Relaxed structures: SrVNiAs2

One point defect at a time was put into SrVNiAs2: V vacancy; Ni vacancy; H interstitial. The perfect cell has 25 atoms. Its lattice was held, and the atoms relaxed.

A neutral V vacancy in SrVNiAs2 (I-4m2), 25-atom cell, spin-polarized, relaxed in r2SCAN:
{"group": "I-4", "cell": {"a": 8.885, "c": 12.514}, "sites": [["As", "4e", 0, 0, 0.3579], ["As", "8g", 0.0982, 0.3081, 0.1545], ["As", "8g", 0.0996, 0.3042, 0.8628], ["Ni", "2d", 0, 0.5, 0.75], ["Ni", "8g", 0.1031, 0.8056, 0.2465], ["Sr", "2a", 0, 0, 0], ["Sr", "8g", 0.0964, 0.3042, 0.4889], ["V", "8g", 0.1005, 0.799, 0.753]]}

A neutral V vacancy in SrVNiAs2 (I-4m2), 25-atom cell, spin-polarized, relaxed in PBEsol:
{"group": "I-4", "cell": {"a": 8.796, "c": 12.215}, "sites": [["As", "4e", 0, 0, 0.1405], ["As", "8g", 0.0988, 0.3071, 0.653], ["As", "8g", 0.0992, 0.3047, 0.3657], ["Ni", "2c", 0, 0.5, 0.25], ["Ni", "8g", 0.1034, 0.8077, 0.7465], ["Sr", "2b", 0, 0, 0.5], ["Sr", "8g", 0.0974, 0.3042, 0.9899], ["V", "8g", 0.1003, 0.7975, 0.2529]]}

A neutral Ni vacancy in SrVNiAs2 (I-4m2), 25-atom cell, spin-polarized, relaxed in r2SCAN:
{"group": "I-4", "cell": {"a": 8.885, "c": 12.514}, "sites": [["As", "4f", 0, 0.5, 0.1081], ["As", "8g", 0.1009, 0.7963, 0.6116], ["As", "8g", 0.1023, 0.8002, 0.8925], ["Ni", "8g", 0.1002, 0.3017, 0.9989], ["Sr", "2d", 0, 0.5, 0.75], ["Sr", "8g", 0.1014, 0.8004, 0.2486], ["V", "2a", 0, 0, 0], ["V", "8g", 0.0994, 0.2968, 0.4995]]}

A neutral Ni vacancy in SrVNiAs2 (I-4m2), 25-atom cell, spin-polarized, relaxed in PBEsol:
{"group": "I-4", "cell": {"a": 8.796, "c": 12.215}, "sites": [["As", "4f", 0, 0.5, 0.1101], ["As", "8g", 0.0996, 0.7994, 0.6123], ["As", "8g", 0.102, 0.8002, 0.8899], ["Ni", "8g", 0.1007, 0.3014, 0.9984], ["Sr", "2d", 0, 0.5, 0.75], ["Sr", "8g", 0.1018, 0.7997, 0.2481], ["V", "2a", 0, 0, 0], ["V", "8g", 0.0996, 0.2976, 0.4997]]}

A neutral H interstitial in SrVNiAs2 (I-4m2), 25-atom cell, spin-polarized, relaxed in r2SCAN:
26
Lattice="1.9867 -5.9602 -6.2572 -5.9602 -1.9867 -6.2572 5.9602 1.9867 -6.2572" pbc="T T T"
V -0.06 -5.89 -15.614
Ni 1.941 -3.87 -15.622
As 1.931 -5.872 -14.268
Sr -0.056 -3.881 -12.522
Sr 3.928 -3.874 -12.497
Sr 7.898 -3.896 -12.423
As 1.954 -5.888 -10.904
As -2.019 -1.902 -10.761
As -1.99 -5.871 -10.677
As 1.928 -1.941 -10.72
As 5.895 -1.893 -10.689
V 1.898 -3.976 -9.363
V -2.035 -3.863 -9.35
Ni -0.055 -1.891 -9.374
V 1.935 0.056 -9.361
Ni 3.897 -1.958 -9.349
Ni 0.003 -5.882 -9.199
H 1.443 -5.884 -8.662
As 3.904 -3.951 -8
As -4.044 -3.854 -8.018
As 3.871 -0.02 -7.956
As -0.091 -3.802 -7.947
Sr -2.075 -1.912 -6.219
Sr 1.933 -1.949 -6.212
Ni 1.939 0.073 -3.217
V -0.096 -1.837 -3.098

A neutral H interstitial in SrVNiAs2 (I-4m2), 25-atom cell, spin-polarized, relaxed in PBEsol:
26
Lattice="1.9668 -5.9003 -6.1075 -5.9003 -1.9668 -6.1075 5.9003 1.9668 -6.1075" pbc="T T T"
V -0.057 -5.838 -15.239
Ni 1.914 -3.829 -15.238
As 1.918 -5.818 -13.902
Sr -0.058 -3.84 -12.232
Sr 3.888 -3.832 -12.194
Sr 7.816 -3.852 -12.122
As 1.935 -5.828 -10.679
As -1.986 -5.813 -10.454
As -1.993 -1.89 -10.533
As 1.909 -1.926 -10.477
As 5.829 -1.867 -10.442
V 1.874 -3.947 -9.136
V -2.011 -3.828 -9.127
Ni -0.054 -1.881 -9.146
Ni 3.857 -1.934 -9.11
V 1.92 0.061 -9.136
Ni -0.037 -5.82 -8.978
H 1.483 -5.822 -8.483
As 3.864 -3.918 -7.791
As -4.004 -3.808 -7.804
As -0.09 -3.777 -7.724
As 3.835 -0.002 -7.733
Sr -2.058 -1.896 -6.066
Sr 1.917 -1.935 -6.071
Ni 1.923 0.074 -3.158
V -0.1 -1.805 -3.023
